Relaxed structures: C4H3N3

In C4H3N3, every N atom was replaced by P, As or Sb. Each began in the structure of C4H3N3, and the atoms and the lattice relaxed within its symmetry.

C4H3N3 (Pc), relaxed in HSE06+D3 (VASP):
{"group": "Pc", "cell": {"a": 5.684, "b": 3.808, "c": 10.147, "beta": 97.71}, "sites": [["C", "2a", 0.0196, 0.0594, 0.5449], ["C", "2a", 0.5049, 0.3106, 0.8752], ["C", "2a", 0.6888, 0.1755, 0.9683], ["C", "2a", 0.6949, 0.1639, 0.1041], ["H", "2a", 0.1909, 0.185, 0.555], ["H", "2a", 0.5696, 0.2509, 0.1679], ["H", "2a", 0.9596, 0.0266, 0.75], ["N", "2a", 0.3543, 0.4222, 0.7986], ["N", "2a", 0.8942, 0.0345, 0.9323], ["N", "2a", 0.9056, 0.015, 0.1503]]}

C4H3N3 (Pc), relaxed in r2SCAN+D3(BJ) (our DFT code):
{"group": "Pc", "cell": {"a": 5.637, "b": 3.651, "c": 10.165, "beta": 97.41}, "sites": [["C", "2a", 0.0233, 0.0704, 0.5433], ["C", "2a", 0.499, 0.3017, 0.8767], ["C", "2a", 0.6855, 0.1653, 0.9687], ["C", "2a", 0.6939, 0.1546, 0.1049], ["H", "2a", 0.1975, 0.196, 0.5526], ["H", "2a", 0.5683, 0.2422, 0.1698], ["H", "2a", 0.9661, 0.0339, 0.7491], ["N", "2a", 0.3459, 0.4149, 0.8005], ["N", "2a", 0.894, 0.0229, 0.9313], ["N", "2a", 0.909, 0.0053, 0.1497]]}

C4H3N3 (Pc), relaxed in r2SCAN+D4 (our DFT code):
{"group": "Pc", "cell": {"a": 5.65, "b": 3.665, "c": 10.168, "beta": 97.44}, "sites": [["C", "2a", 0.0224, 0.0697, 0.5434], ["C", "2a", 0.4997, 0.3005, 0.8766], ["C", "2a", 0.6861, 0.1648, 0.9687], ["C", "2a", 0.6943, 0.1546, 0.1048], ["H", "2a", 0.1962, 0.1949, 0.5528], ["H", "2a", 0.5688, 0.2423, 0.1695], ["H", "2a", 0.9656, 0.0331, 0.7491], ["N", "2a", 0.3469, 0.413, 0.8005], ["N", "2a", 0.8937, 0.0228, 0.9313], ["N", "2a", 0.9087, 0.0059, 0.1498]]}

C4H3P3 (Pc), relaxed in rVV10 (our DFT code):
{"group": "Pc", "cell": {"a": 5.849, "b": 4.047, "c": 12.876, "beta": 92.35}, "sites": [["C", "2a", 0.0525, 0.3018, 0.5561], ["C", "2a", 0.5424, 0.1586, 0.9034], ["C", "2a", 0.6517, 0.014, 0.5825], ["C", "2a", 0.6887, 0.0031, 0.9774], ["H", "2a", 0.212, 0.4381, 0.5683], ["H", "2a", 0.4997, 0.0879, 0.1169], ["H", "2a", 0.9445, 0.0526, 0.7341], ["P", "2a", 0.3862, 0.3361, 0.8184], ["P", "2a", 0.85, 0.2664, 0.655], ["P", "2a", 0.9547, 0.1921, 0.4346]]}

C4H3P3 (Pc), relaxed in r2SCAN+D3(BJ) (our DFT code):
{"group": "Pc", "cell": {"a": 5.943, "b": 4.029, "c": 12.804, "beta": 92.02}, "sites": [["C", "2a", 0.049, 0.3016, 0.5549], ["C", "2a", 0.5445, 0.1464, 0.9039], ["C", "2a", 0.6555, 0.0194, 0.5829], ["C", "2a", 0.6908, 0.0049, 0.4773], ["H", "2a", 0.2061, 0.4347, 0.5663], ["H", "2a", 0.507, 0.0819, 0.1177], ["H", "2a", 0.9401, 0.0668, 0.7358], ["P", "2a", 0.3878, 0.3188, 0.8205], ["P", "2a", 0.8518, 0.2664, 0.6532], ["P", "2a", 0.9498, 0.1954, 0.4341]]}

C4H3P3 (Pc), relaxed in r2SCAN+D4 (our DFT code):
{"group": "Pc", "cell": {"a": 5.982, "b": 4.054, "c": 12.848, "beta": 92.08}, "sites": [["C", "2a", 0.0473, 0.3007, 0.5548], ["C", "2a", 0.5455, 0.1438, 0.9045], ["C", "2a", 0.6566, 0.0205, 0.5827], ["C", "2a", 0.6915, 0.0062, 0.4775], ["H", "2a", 0.2037, 0.4323, 0.5663], ["H", "2a", 0.509, 0.08, 0.1173], ["H", "2a", 0.9397, 0.0678, 0.7351], ["P", "2a", 0.3888, 0.3146, 0.8216], ["P", "2a", 0.8515, 0.266, 0.6527], ["P", "2a", 0.9488, 0.1946, 0.4343]]}

C4H3As3 (Pc), relaxed in rVV10 (our DFT code):
{"group": "Pc", "cell": {"a": 5.608, "b": 4.211, "c": 13.89, "beta": 95.29}, "sites": [["As", "2a", 0.3801, 0.4459, 0.8152], ["As", "2a", 0.8544, 0.1872, 0.6615], ["As", "2a", 0.9595, 0.1276, 0.4382], ["C", "2a", 0.0668, 0.244, 0.5601], ["C", "2a", 0.5265, 0.2536, 0.9105], ["C", "2a", 0.6364, 0.0769, 0.0785], ["C", "2a", 0.6683, 0.0943, 0.9823], ["H", "2a", 0.2274, 0.3896, 0.5732], ["H", "2a", 0.4819, 0.1849, 0.1082], ["H", "2a", 0.9811, 0.0901, 0.2189]]}

C4H3As3 (Pc), relaxed in r2SCAN+D3(BJ) (our DFT code):
{"group": "Pc", "cell": {"a": 5.674, "b": 4.212, "c": 13.918, "beta": 95.65}, "sites": [["As", "2a", 0.3801, 0.4383, 0.8176], ["As", "2a", 0.8542, 0.1746, 0.6591], ["As", "2a", 0.9556, 0.121, 0.4405], ["C", "2a", 0.0623, 0.2307, 0.5609], ["C", "2a", 0.5298, 0.2514, 0.9103], ["C", "2a", 0.641, 0.0825, 0.0774], ["C", "2a", 0.6724, 0.0949, 0.9819], ["H", "2a", 0.222, 0.3712, 0.5746], ["H", "2a", 0.4889, 0.1908, 0.1059], ["H", "2a", 0.9761, 0.0923, 0.2184]]}

C4H3As3 (Pc), relaxed in r2SCAN+D4 (our DFT code):
{"group": "Pc", "cell": {"a": 5.707, "b": 4.237, "c": 13.972, "beta": 95.7}, "sites": [["As", "2a", 0.3803, 0.4324, 0.8187], ["As", "2a", 0.8539, 0.1755, 0.6587], ["As", "2a", 0.9549, 0.1233, 0.4408], ["C", "2a", 0.0608, 0.2317, 0.5609], ["C", "2a", 0.5309, 0.2469, 0.9106], ["C", "2a", 0.6421, 0.0799, 0.0771], ["C", "2a", 0.6733, 0.0916, 0.982], ["H", "2a", 0.2198, 0.371, 0.5748], ["H", "2a", 0.4908, 0.188, 0.1053], ["H", "2a", 0.9755, 0.0899, 0.2177]]}
